Relaxed structures: YZnPO

In YZnPO, every Y atom was replaced by La or Lu. Each began in the structure of YZnPO, and the atoms and the lattice relaxed within its symmetry.

YZnPO (R-3m), relaxed in r2SCAN:
{"group": "R-3m", "cell": {"a": 3.875, "c": 30.294}, "sites": [["O", "6c", 0, 0, 0.1946], ["P", "6c", 0, 0, 0.3877], ["Y", "6c", 0, 0, 0.1203], ["Zn", "6c", 0, 0, 0.3038]]}

YZnPO (R-3m), relaxed in r2SCAN+D3(BJ):
{"group": "R-3m", "cell": {"a": 3.858, "c": 30.133}, "sites": [["O", "6c", 0, 0, 0.1947], ["P", "6c", 0, 0, 0.3878], ["Y", "6c", 0, 0, 0.1201], ["Zn", "6c", 0, 0, 0.3039]]}

LaZnPO (R-3m), relaxed in r2SCAN+D3(BJ):
{"group": "R-3m", "cell": {"a": 4.011, "c": 31.387}, "sites": [["La", "6c", 0, 0, 0.1177], ["O", "6c", 0, 0, 0.1949], ["P", "6c", 0, 0, 0.3842], ["Zn", "6c", 0, 0, 0.3043]]}

LuZnPO (R-3m), relaxed in PBEsol:
{"group": "R-3m", "cell": {"a": 3.798, "c": 29.599}, "sites": [["Lu", "6c", 0, 0, 0.1207], ["O", "6c", 0, 0, 0.1946], ["P", "6c", 0, 0, 0.3896], ["Zn", "6c", 0, 0, 0.3043]]}

LuZnPO (R-3m), relaxed in r2SCAN+D3(BJ):
{"group": "R-3m", "cell": {"a": 3.804, "c": 29.694}, "sites": [["Lu", "6c", 0, 0, 0.1207], ["O", "6c", 0, 0, 0.1945], ["P", "6c", 0, 0, 0.3893], ["Zn", "6c", 0, 0, 0.3041]]}

LaZnPO (R-3m), held on the lattice of YZnPO, relaxed in r2SCAN:
{"group": "R-3m", "cell": {"a": 3.875, "c": 30.295}, "sites": [["La", "6c", 0, 0, 0.1166], ["O", "6c", 0, 0, 0.1952], ["P", "6c", 0, 0, 0.3845], ["Zn", "6c", 0, 0, 0.3046]]}

LaZnPO (R-3m), held on the lattice of YZnPO, relaxed in PBEsol:
{"group": "R-3m", "cell": {"a": 3.847, "c": 29.983}, "sites": [["La", "6c", 0, 0, 0.1165], ["O", "6c", 0, 0, 0.1953], ["P", "6c", 0, 0, 0.385], ["Zn", "6c", 0, 0, 0.3046]]}

LaZnPO (R-3m), held on the lattice of YZnPO, relaxed in r2SCAN+D3(BJ):
{"group": "R-3m", "cell": {"a": 3.858, "c": 30.133}, "sites": [["La", "6c", 0, 0, 0.1165], ["O", "6c", 0, 0, 0.1953], ["P", "6c", 0, 0, 0.3845], ["Zn", "6c", 0, 0, 0.3046]]}
